Relaxed structures: Pt4ZnAl3

Films of Pt4ZnAl3 with (100) faces were cut to different thicknesses. Each has the bulk's composition, and bare surfaces. Indices refer to the conventional cell of the ordered crystal (I4/mmm). On the tetragonal axes of the simpler crystal in which Al and Zn aren't told apart, (100) is of the type {110}. The in-plane lattice was held at the bulk's, and all atoms relaxed.

Pt4ZnAl3 (I4/mmm), relaxed in PBEsol:
{"group": "I4/mmm", "cell": {"a": 3.99, "c": 14.245}, "sites": [["Al", "2b", 0, 0, 0.5], ["Al", "4e", 0, 0, 0.2485], ["Pt", "8g", 0, 0.5, 0.128], ["Zn", "2a", 0, 0, 0]]}

The (100) surface of Pt4ZnAl3 (I4/mmm), 4.0 Å film, relaxed in r2SCAN:
16
Lattice="14.2169 0 0 0 4.0106 0 0 0 14.9952" pbc="T T F"
Zn 7.108 2.005 6.238
Pt 4.873 0 6.353
Pt 9.344 0 6.353
Al 3.38 2.005 6.446
Al 10.837 2.005 6.446
Pt 1.576 0 6.728
Pt 12.641 0 6.728
Al 0 2.005 6.7
Al 7.108 0 8.295
Pt 5.533 2.005 8.267
Pt 8.684 2.005 8.267
Al 3.729 0 8.549
Al 10.488 0 8.549
Pt 2.236 2.005 8.642
Pt 11.981 2.005 8.642
Zn 0 0 8.757

The (100) surface of Pt4ZnAl3 (I4/mmm), 4.0 Å film, relaxed in PBEsol:
16
Lattice="14.2437 0 0 0 3.99 0 0 0 14.9952" pbc="T T F"
Zn 7.122 1.995 6.267
Pt 4.935 0 6.389
Pt 9.309 0 6.389
Al 3.407 1.995 6.424
Al 10.837 1.995 6.424
Pt 1.617 0 6.71
Pt 12.626 0 6.71
Al 0 1.995 6.713
Al 7.122 0 8.282
Pt 5.504 1.995 8.285
Pt 8.739 1.995 8.285
Al 3.715 0 8.571
Al 10.528 0 8.571
Pt 2.187 1.995 8.606
Pt 12.057 1.995 8.606
Zn 0 0 8.728

The (100) surface of Pt4ZnAl3 (I4/mmm), 6.0 Å film, relaxed in r2SCAN:
24
Lattice="14.2169 0 0 0 4.0106 0 0 0 16.9904" pbc="T T F"
Al 0 2.005 6.132
Al 3.335 2.005 6.359
Al 10.882 2.005 6.359
Pt 1.554 0 6.464
Pt 12.663 0 6.464
Zn 7.108 2.005 6.5
Pt 4.888 0 6.607
Pt 9.329 0 6.607
Zn 0 0 8.495
Al 3.305 0 8.495
Al 7.108 0 8.495
Al 10.912 0 8.495
Pt 1.793 2.005 8.495
Pt 5.459 2.005 8.495
Pt 8.758 2.005 8.495
Pt 12.424 2.005 8.495
Pt 4.888 0 10.384
Pt 9.329 0 10.384
Pt 1.554 0 10.526
Pt 12.663 0 10.526
Zn 7.108 2.005 10.491
Al 3.335 2.005 10.631
Al 10.882 2.005 10.631
Al 0 2.005 10.859

The (100) surface of Pt4ZnAl3 (I4/mmm), 6.0 Å film, relaxed in PBEsol:
24
Lattice="14.2437 0 0 0 3.99 0 0 0 16.9904" pbc="T T F"
Al 0 1.995 6.227
Al 3.398 1.995 6.355
Al 10.846 1.995 6.355
Pt 1.61 0 6.497
Pt 12.634 0 6.497
Zn 7.122 1.995 6.483
Pt 4.983 0 6.619
Pt 9.26 0 6.619
Zn 0 0 8.495
Al 3.362 0 8.495
Al 7.122 0 8.495
Al 10.881 0 8.495
Pt 1.814 1.995 8.495
Pt 5.461 1.995 8.495
Pt 8.783 1.995 8.495
Pt 12.429 1.995 8.495
Pt 4.983 0 10.371
Pt 9.26 0 10.371
Pt 1.61 0 10.493
Pt 12.634 0 10.493
Zn 7.122 1.995 10.507
Al 3.398 1.995 10.636
Al 10.846 1.995 10.636
Al 0 1.995 10.764

The (100) surface of Pt4ZnAl3 (I4/mmm), 8.0 Å film, relaxed in r2SCAN:
32
Lattice="14.2169 0 0 0 4.0106 0 0 0 18.9856" pbc="T T F"
Al 3.274 2.005 6.332
Zn 7.108 2.005 6.329
Al 10.943 2.005 6.332
Al 0 2.005 6.44
Pt 4.882 0 6.471
Pt 9.335 0 6.471
Pt 1.624 0 6.661
Pt 12.593 0 6.661
Al 7.108 0 8.187
Pt 5.387 2.005 8.326
Pt 8.83 2.005 8.326
Al 3.428 0 8.482
Al 10.789 0 8.482
Zn 0 0 8.658
Pt 1.847 2.005 8.704
Pt 12.37 2.005 8.704
Pt 5.262 0 10.282
Pt 8.955 0 10.282
Zn 7.108 2.005 10.327
Al 3.681 2.005 10.504
Al 10.536 2.005 10.504
Pt 1.722 0 10.659
Pt 12.495 0 10.659
Al 0 2.005 10.798
Pt 5.485 2.005 12.325
Pt 8.732 2.005 12.325
Al 7.108 0 12.546
Pt 2.226 2.005 12.515
Pt 11.991 2.005 12.515
Zn 0 0 12.656
Al 3.834 0 12.653
Al 10.383 0 12.653

The (100) surface of Pt4ZnAl3 (I4/mmm), 8.0 Å film, relaxed in PBEsol:
32
Lattice="14.2437 0 0 0 3.99 0 0 0 18.9856" pbc="T T F"
Al 3.325 1.995 6.329
Zn 7.122 1.995 6.333
Al 10.919 1.995 6.329
Al 0 1.995 6.448
Pt 4.969 0 6.499
Pt 9.275 0 6.499
Pt 1.657 0 6.663
Pt 12.587 0 6.663
Al 7.122 0 8.213
Pt 5.386 1.995 8.362
Pt 8.858 1.995 8.362
Al 3.454 0 8.479
Al 10.789 0 8.479
Zn 0 0 8.635
Pt 1.842 1.995 8.683
Pt 12.402 1.995 8.683
Pt 5.28 0 10.302
Pt 8.963 0 10.302
Zn 7.122 1.995 10.35
Al 3.668 1.995 10.507
Al 10.576 1.995 10.507
Pt 1.736 0 10.624
Pt 12.508 0 10.624
Al 0 1.995 10.772
Pt 5.465 1.995 12.322
Pt 8.779 1.995 12.322
Al 7.122 0 12.537
Pt 2.153 1.995 12.486
Pt 12.091 1.995 12.486
Zn 0 0 12.652
Al 3.797 0 12.656
Al 10.446 0 12.656

The (100) surface of Pt4ZnAl3 (I4/mmm), 10.0 Å film, relaxed in r2SCAN:
40
Lattice="14.2169 0 0 0 4.0106 0 0 0 20.9809" pbc="T T F"
Al 0 2.005 6.341
Al 3.433 2.005 6.269
Al 10.784 2.005 6.269
Zn 7.108 2.005 6.401
Pt 1.746 0 6.527
Pt 5.033 0 6.538
Pt 9.184 0 6.538
Pt 12.471 0 6.527
Al 7.108 0 8.293
Zn 0 0 8.436
Al 3.482 0 8.437
Al 10.734 0 8.437
Pt 5.381 2.005 8.512
Pt 8.836 2.005 8.512
Pt 1.84 2.005 8.553
Pt 12.376 2.005 8.553
Pt 1.794 0 10.49
Pt 5.228 0 10.49
Pt 8.989 0 10.49
Pt 12.423 0 10.49
Al 0 2.005 10.49
Al 3.601 2.005 10.49
Zn 7.108 2.005 10.49
Al 10.616 2.005 10.49
Pt 1.84 2.005 12.428
Pt 12.376 2.005 12.428
Zn 0 0 12.544
Al 3.482 0 12.544
Al 10.734 0 12.544
Pt 5.381 2.005 12.469
Pt 8.836 2.005 12.469
Al 7.108 0 12.688
Pt 5.033 0 14.443
Pt 9.184 0 14.443
Pt 1.746 0 14.454
Pt 12.471 0 14.454
Al 0 2.005 14.64
Zn 7.108 2.005 14.58
Al 3.433 2.005 14.712
Al 10.784 2.005 14.712

The (100) surface of Pt4ZnAl3 (I4/mmm), 10.0 Å film, relaxed in PBEsol:
40
Lattice="14.2437 0 0 0 3.99 0 0 0 20.9809" pbc="T T F"
Al 3.479 1.995 6.267
Al 10.764 1.995 6.267
Al 0 1.995 6.377
Zn 7.122 1.995 6.387
Pt 1.798 0 6.551
Pt 5.106 0 6.566
Pt 9.138 0 6.566
Pt 12.445 0 6.551
Al 7.122 0 8.317
Zn 0 0 8.426
Al 3.507 0 8.447
Al 10.736 0 8.447
Pt 5.366 1.995 8.529
Pt 8.878 1.995 8.529
Pt 1.834 1.995 8.561
Pt 12.41 1.995 8.561
Pt 1.8 0 10.49
Pt 5.267 0 10.49
Pt 8.977 0 10.49
Pt 12.444 0 10.49
Al 0 1.995 10.49
Al 3.601 1.995 10.49
Zn 7.122 1.995 10.49
Al 10.643 1.995 10.49
Pt 1.834 1.995 12.42
Pt 12.41 1.995 12.42
Al 3.507 0 12.534
Al 10.736 0 12.534
Pt 5.366 1.995 12.452
Pt 8.878 1.995 12.452
Zn 0 0 12.555
Al 7.122 0 12.663
Pt 1.798 0 14.43
Pt 5.106 0 14.415
Pt 9.138 0 14.415
Pt 12.445 0 14.43
Al 0 1.995 14.604
Zn 7.122 1.995 14.594
Al 3.479 1.995 14.714
Al 10.764 1.995 14.714
